Relaxed structures: Sc4SbTeSeS

In Sc4SbTeSeS, every Sb atom was replaced by P, As or Bi. Each began in the structure of Sc4SbTeSeS, and the atoms and the lattice relaxed within its symmetry.

Sc4PTeSeS (P2/m), relaxed in PBEsol:
{"group": "P2/m", "cell": {"a": 6.541, "b": 3.782, "c": 6.746, "beta": 109.02}, "sites": [["P", "1a", 0, 0, 0], ["S", "1e", 0.5, 0.5, 0], ["Sc", "2m", 0.2706, 0, 0.7921], ["Sc", "2n", 0.2463, 0.5, 0.2169], ["Se", "1g", 0.5, 0, 0.5], ["Te", "1f", 0, 0.5, 0.5]]}

Sc4AsTeSeS (P2/m), relaxed in PBEsol:
{"group": "P2/m", "cell": {"a": 6.632, "b": 3.811, "c": 6.742, "beta": 109.03}, "sites": [["As", "1a", 0, 0, 0], ["S", "1e", 0.5, 0.5, 0], ["Sc", "2m", 0.2788, 0, 0.7878], ["Sc", "2n", 0.2578, 0.5, 0.2245], ["Se", "1g", 0.5, 0, 0.5], ["Te", "1f", 0, 0.5, 0.5]]}

Sc4BiTeSeS (P2/m), relaxed in PBEsol:
{"group": "P2/m", "cell": {"a": 6.753, "b": 3.88, "c": 6.957, "beta": 108.8}, "sites": [["Bi", "1a", 0, 0, 0], ["S", "1f", 0, 0.5, 0.5], ["Sc", "2m", 0.2236, 0, 0.7052], ["Sc", "2n", 0.2494, 0.5, 0.2887], ["Se", "1g", 0.5, 0, 0.5], ["Te", "1e", 0.5, 0.5, 0]]}

Sc4AsTeSeS (P2/m), held on the lattice of Sc4SbTeSeS, relaxed in r2SCAN:
{"group": "P2/m", "cell": {"a": 6.863, "b": 3.928, "c": 6.928, "beta": 109.04}, "sites": [["As", "1a", 0, 0, 0], ["S", "1f", 0, 0.5, 0.5], ["Sc", "2m", 0.2097, 0, 0.723], ["Sc", "2n", 0.2214, 0.5, 0.2538], ["Se", "1g", 0.5, 0, 0.5], ["Te", "1e", 0.5, 0.5, 0]]}

Sc4AsTeSeS (P2/m), held on the lattice of Sc4SbTeSeS, relaxed in PBEsol:
{"group": "P2/m", "cell": {"a": 6.754, "b": 3.865, "c": 6.869, "beta": 108.9}, "sites": [["As", "1a", 0, 0, 0], ["S", "1f", 0, 0.5, 0.5], ["Sc", "2m", 0.211, 0, 0.721], ["Sc", "2n", 0.223, 0.5, 0.2568], ["Se", "1g", 0.5, 0, 0.5], ["Te", "1e", 0.5, 0.5, 0]]}
